Cr4HfVC4 (C2/m)

The starting structure is that of Ta2VC2 (R-3m), with half of the V replaced by Hf and Ta replaced by Cr in one ordered arrangement.

How was it computed?
PBE: plane-wave DFT (our DFT code), gave the structure
PET-OMat-S: machine-learned potential, relaxed for itself
r2SCAN: meta-GGA DFT (our DFT code), at the PBE geometry
LDA: plane-wave DFT (VASP), at the PBE geometry

Computing times, on virtual CPUs of a shared Intel Xeon (Granite Rapids) server
Method | k-points | One run
PBE (our DFT code) | 10×6×10 | 1.9 min on 8 CPUs
LDA (VASP) | 10×6×10 | not given
r2SCAN (our DFT code) | 10×6×10 | 2.4 min on 8 CPUs
PET-OMat-S | n/a | under 1 s on 1 CPU
One run is the wall time to compute the 10-atom cell from scratch, at fixed geometry with those k-points, plus any analysis of its bands, orbitals and charges, which differs between methods.

A machine-learned potential finds that this structure, once disturbed, distorts and gains at least 25 meV per atom. The density of states is a broadened average over interpolated bands, and can be 20% or more from the value at the Fermi level itself. The formation energy's elemental references include diamond-cubic C. The spins were started parallel, and another order may lie lower.

Where are the atoms?
The crystal is monoclinic (C2/m). Its primitive cell in fractional coordinates:
a, b, c = 2.953, 5.128, 7.067 Å; α, β, γ = 95.31°, 102.06°, 90°
C 0.5971 0.1799 0.1942
C 0.897 0.2973 0.7941
C 0.103 0.7027 0.2059
C 0.4029 0.8201 0.8058
V 0 0 0
Cr 0.3272 0.123 0.6545
Cr 0.1694 0.3606 0.3389
Cr 0.8306 0.6394 0.6611
Cr 0.6728 0.877 0.3455
Hf 0.5 0.5 0

What is known of its stability?
At 0 K, PET-OMat-S finds it unstable against strain.

What does the calculation predict?
Property | PBE | PET-OMat-S | r2SCAN | LDA
Formation energy (eV/atom) | −0.227 | −0.240 | n/a | n/a
Spin moment per atom (μB) | 0.07 | n/a | 0.50 | 0.00
Volume per atom (Å³) | 10.42 | 10.40 | n/a | n/a
Density of states at E_F (states/eV per atom) | 0.83 | n/a | 0.66 | 0.97

It has no band gap in PBE, and the states at the Fermi level are mainly Cr d.